Relaxed structures: Ba2BiTaO6

In Ba2BiTaO6, one Ta atom in 4 was replaced by Na, Re or Ir. All runs used one cell of 40 atoms, in which the atoms and the lattice relaxed.

Na substituting for Ta in Ba2BiTaO6 (R-3), 1 in 4, relaxed in r2SCAN:
{"group": "R-3", "cell": {"a": 12.069, "c": 14.708}, "sites": [["Ba", "6c", 0, 0, 0.2561], ["Ba", "18f", 0.0115, 0.5052, 0.248], ["Bi", "3a", 0, 0, 0], ["Bi", "9e", 0, 0.5, 0], ["Na", "3b", 0, 0, 0.5], ["O", "18f", 0.0056, 0.772, 0.7602], ["O", "18f", 0.0171, 0.2774, 0.7487], ["O", "18f", 0.0623, 0.1814, 0.9091], ["O", "18f", 0.0774, 0.9042, 0.4143], ["Ta", "9d", 0, 0.5, 0.5]]}

Na substituting for Ta in Ba2BiTaO6 (R-3), 1 in 4, relaxed in PBEsol:
{"group": "R-3", "cell": {"a": 12.02, "c": 14.605}, "sites": [["Ba", "6c", 0, 0, 0.2561], ["Ba", "18f", 0.0119, 0.5057, 0.2481], ["Bi", "3a", 0, 0, 0], ["Bi", "9e", 0, 0.5, 0], ["Na", "3b", 0, 0, 0.5], ["O", "18f", 0.0055, 0.7762, 0.7604], ["O", "18f", 0.0183, 0.282, 0.7476], ["O", "18f", 0.0576, 0.1814, 0.9091], ["O", "18f", 0.074, 0.9011, 0.415], ["Ta", "9d", 0, 0.5, 0.5]]}

Na substituting for Ta in Ba2BiTaO6 (R-3), 1 in 4, relaxed in r2SCAN+rVV10:
{"group": "R-3", "cell": {"a": 12.024, "c": 14.647}, "sites": [["Ba", "6c", 0, 0, 0.256], ["Ba", "18f", 0.012, 0.5056, 0.2479], ["Bi", "3a", 0, 0, 0], ["Bi", "9e", 0, 0.5, 0], ["Na", "3b", 0, 0, 0.5], ["O", "18f", 0.0048, 0.7717, 0.7606], ["O", "18f", 0.0175, 0.2776, 0.7479], ["O", "18f", 0.0612, 0.1812, 0.9091], ["O", "18f", 0.078, 0.9053, 0.4145], ["Ta", "9d", 0, 0.5, 0.5]]}

Re substituting for Ta in Ba2BiTaO6 (R-3), 1 in 4, spin-polarized, relaxed in r2SCAN:
{"group": "R-3", "cell": {"a": 12.173, "c": 14.673}, "sites": [["Ba", "6c", 0, 0, 0.2521], ["Ba", "18f", 0.002, 0.5017, 0.2508], ["Bi", "3a", 0, 0, 0], ["Bi", "9e", 0, 0.5, 0], ["O", "18f", 0.0123, 0.7821, 0.7577], ["O", "18f", 0.0178, 0.2844, 0.7522], ["O", "18f", 0.0521, 0.9001, 0.4237], ["O", "18f", 0.0613, 0.1815, 0.9108], ["Re", "3b", 0, 0, 0.5], ["Ta", "9d", 0, 0.5, 0.5]]}

Re substituting for Ta in Ba2BiTaO6 (R-3), 1 in 4, spin-polarized, relaxed in PBEsol:
{"group": "R-3", "cell": {"a": 12.132, "c": 14.532}, "sites": [["Ba", "6c", 0, 0, 0.2534], ["Ba", "18f", 0.0019, 0.5019, 0.2514], ["Bi", "3a", 0, 0, 0], ["Bi", "9e", 0, 0.5, 0], ["O", "18f", 0.0125, 0.7858, 0.7576], ["O", "18f", 0.0188, 0.2885, 0.7511], ["O", "18f", 0.0477, 0.8965, 0.4231], ["O", "18f", 0.0576, 0.1821, 0.9113], ["Re", "3b", 0, 0, 0.5], ["Ta", "9d", 0, 0.5, 0.5]]}

Re substituting for Ta in Ba2BiTaO6 (R-3), 1 in 4, spin-polarized, relaxed in r2SCAN+rVV10:
{"group": "R-3", "cell": {"a": 12.137, "c": 14.607}, "sites": [["Ba", "6c", 0, 0, 0.2521], ["Ba", "18f", 0.0022, 0.5018, 0.2508], ["Bi", "3a", 0, 0, 0], ["Bi", "9e", 0, 0.5, 0], ["O", "18f", 0.012, 0.7822, 0.7579], ["O", "18f", 0.018, 0.2849, 0.7517], ["O", "18f", 0.0523, 0.9, 0.4235], ["O", "18f", 0.0606, 0.1814, 0.9109], ["Re", "3b", 0, 0, 0.5], ["Ta", "9d", 0, 0.5, 0.5]]}

Ir substituting for Ta in Ba2BiTaO6 (R-3), 1 in 4, spin-polarized, relaxed in r2SCAN:
{"group": "R-3", "cell": {"a": 12.154, "c": 14.674}, "sites": [["Ba", "6c", 0, 0, 0.2523], ["Ba", "18f", 0.0042, 0.503, 0.2505], ["Bi", "3a", 0, 0, 0], ["Bi", "9e", 0, 0.5, 0], ["Ir", "3b", 0, 0, 0.5], ["O", "18f", 0.0104, 0.7801, 0.7594], ["O", "18f", 0.0193, 0.2842, 0.7502], ["O", "18f", 0.0583, 0.9038, 0.4239], ["O", "18f", 0.0596, 0.1813, 0.9102], ["Ta", "9d", 0, 0.5, 0.5]]}

Ir substituting for Ta in Ba2BiTaO6 (R-3), 1 in 4, spin-polarized, relaxed in PBEsol:
{"group": "R-3", "cell": {"a": 12.107, "c": 14.55}, "sites": [["Ba", "6c", 0, 0, 0.253], ["Ba", "18f", 0.004, 0.5034, 0.251], ["Bi", "3a", 0, 0, 0], ["Bi", "9e", 0, 0.5, 0], ["Ir", "3b", 0, 0, 0.5], ["O", "18f", 0.0102, 0.7835, 0.7596], ["O", "18f", 0.0203, 0.2879, 0.7492], ["O", "18f", 0.0527, 0.8998, 0.4226], ["O", "18f", 0.056, 0.1819, 0.9109], ["Ta", "9d", 0, 0.5, 0.5]]}

Ir substituting for Ta in Ba2BiTaO6 (R-3), 1 in 4, spin-polarized, relaxed in r2SCAN+rVV10:
{"group": "R-3", "cell": {"a": 12.117, "c": 14.61}, "sites": [["Ba", "6c", 0, 0, 0.2522], ["Ba", "18f", 0.0045, 0.5032, 0.2505], ["Bi", "3a", 0, 0, 0], ["Bi", "9e", 0, 0.5, 0], ["Ir", "3b", 0, 0, 0.5], ["O", "18f", 0.0098, 0.7801, 0.7597], ["O", "18f", 0.0198, 0.2846, 0.7495], ["O", "18f", 0.0586, 0.1812, 0.9103], ["O", "18f", 0.0589, 0.9042, 0.4239], ["Ta", "9d", 0, 0.5, 0.5]]}

Ir substituting for Ta in Ba2BiTaO6 (R-3), 1 in 4, spin-polarized, relaxed in HSE06:
{"group": "R-3", "cell": {"a": 12.123, "c": 14.66}, "sites": [["Ba", "6c", 0, 0, 0.252], ["Ba", "18f", 0.0046, 0.5032, 0.2507], ["Bi", "3a", 0, 0, 0], ["Bi", "9e", 0, 0.5, 0], ["Ir", "3b", 0, 0, 0.5], ["O", "18f", 0.01, 0.7804, 0.7597], ["O", "18f", 0.0199, 0.2849, 0.7497], ["O", "18f", 0.0585, 0.1811, 0.91], ["O", "18f", 0.0586, 0.9049, 0.4241], ["Ta", "9d", 0, 0.5, 0.5]]}
